Computed properties of Nb8Cu (I4/mmm)

This crystal was built from Nb8Ru (I4/mmm) by replacing Ru by Cu.

VASP relaxed the cell in r2SCAN, with PBE PAW potentials (Cu, Nb_sv), a 500 eV cutoff, Gaussian smearing of 0.1 eV. A copy was also relaxed with PBEsol (GPAW) and the machine-learned potential PET-OMat-S.

Computing times, on virtual CPUs of a shared Intel Xeon server
Method | k-points | One run
r2SCAN (VASP) | 10×10×10 | not given
PBEsol (GPAW) | 10×10×10 | 5.2 min on 8 CPUs
PET-OMat-S | n/a | under 1 s on 1 CPU
One run is the wall time to compute the 9-atom cell from scratch, at fixed geometry with those k-points, plus any analysis of its bands, orbitals and charges, which differs between methods.

The density of states is a broadened average over interpolated bands, and can be 20% or more from the value at the Fermi level itself.

The crystal is tetragonal (I4/mmm). Its primitive cell in POSCAR format:
Nb8Cu
1.0
0 -3.381 0
4.809 -1.6905 4.809
-4.809 1.6905 4.809
Nb Cu
8 1
Direct
0.6631 0 0.3261
0.3369 0 0.6739
0.3369 0.3261 0
0.6631 0.6739 0
0.6708 0.3292 0.6708
0.3292 0.6708 0.3292
0 0.6708 0.6708
0 0.3292 0.3292
0 0 0

Method | Formation energy (eV/atom) | Volume per atom (Å³) | Bulk modulus (GPa) | Density of states at E_F (states/eV per atom)
r2SCAN | 0.037 | 17.38 | n/a | 1.01
PBEsol | 0.037 | 16.89 | n/a | 1.01
PET-OMat-S | 0.036 | 17.73 | 170 | n/a

It has no band gap in r2SCAN, and the states at the Fermi level are mainly Nb d.

At 0 K, PET-OMat-S finds no imaginary vibration in a supercell of 36 atoms. In r2SCAN it is unstable against its elements.